Relaxed structures: CoCuIn

Biaxial strain was applied to CoCuIn in the (0001) plane. Positive strain is tensile. The atoms and the rest of the lattice relaxed, so that the only stress is the imposed one.

CoCuIn (P3m1), -1% biaxial strain in the (0001) plane, relaxed in LDA (VASP):
{"group": "P3m1", "cell": {"a": 4.152, "c": 5.242}, "sites": [["Co", "1a", 0, 0, 0.5063], ["Co", "1b", "1/3", "2/3", 0.8336], ["Cu", "1a", 0, 0, 0.9985], ["Cu", "1c", "2/3", "1/3", 0.1585], ["In", "1b", "1/3", "2/3", 0.3215], ["In", "1c", "2/3", "1/3", 0.6816]]}

CoCuIn (P3m1), -0.5% biaxial strain in the (0001) plane, relaxed in LDA (VASP):
{"group": "P3m1", "cell": {"a": 4.173, "c": 5.223}, "sites": [["Co", "1a", 0, 0, 0.506], ["Co", "1b", "1/3", "2/3", 0.8324], ["Cu", "1a", 0, 0, 0.9984], ["Cu", "1c", "2/3", "1/3", 0.1601], ["In", "1b", "1/3", "2/3", 0.3212], ["In", "1c", "2/3", "1/3", 0.6819]]}

CoCuIn (P3m1), +0.5% biaxial strain in the (0001) plane, relaxed in LDA (VASP):
{"group": "P3m1", "cell": {"a": 4.215, "c": 5.188}, "sites": [["Co", "1a", 0, 0, 0.5056], ["Co", "1b", "1/3", "2/3", 0.83], ["Cu", "1a", 0, 0, 0.9982], ["Cu", "1c", "2/3", "1/3", 0.1631], ["In", "1b", "1/3", "2/3", 0.3206], ["In", "1c", "2/3", "1/3", 0.6825]]}

CoCuIn (P3m1), +1% biaxial strain in the (0001) plane, relaxed in LDA (VASP):
{"group": "P3m1", "cell": {"a": 4.235, "c": 5.171}, "sites": [["Co", "1a", 0, 0, 0.5052], ["Co", "1b", "1/3", "2/3", 0.8292], ["Cu", "1a", 0, 0, 0.998], ["Cu", "1c", "2/3", "1/3", 0.1645], ["In", "1b", "1/3", "2/3", 0.3203], ["In", "1c", "2/3", "1/3", 0.6828]]}

CoCuIn (P3m1), +1% biaxial strain in the (0001) plane, other dimensions held, relaxed in LDA (VASP):
{"group": "P3m1", "cell": {"a": 4.235, "c": 5.204}, "sites": [["Co", "1a", 0, 0, 0.5058], ["Co", "1b", "1/3", "2/3", 0.8295], ["Cu", "1a", 0, 0, 0.9979], ["Cu", "1c", "2/3", "1/3", 0.1636], ["In", "1b", "1/3", "2/3", 0.3204], ["In", "1c", "2/3", "1/3", 0.6828]]}
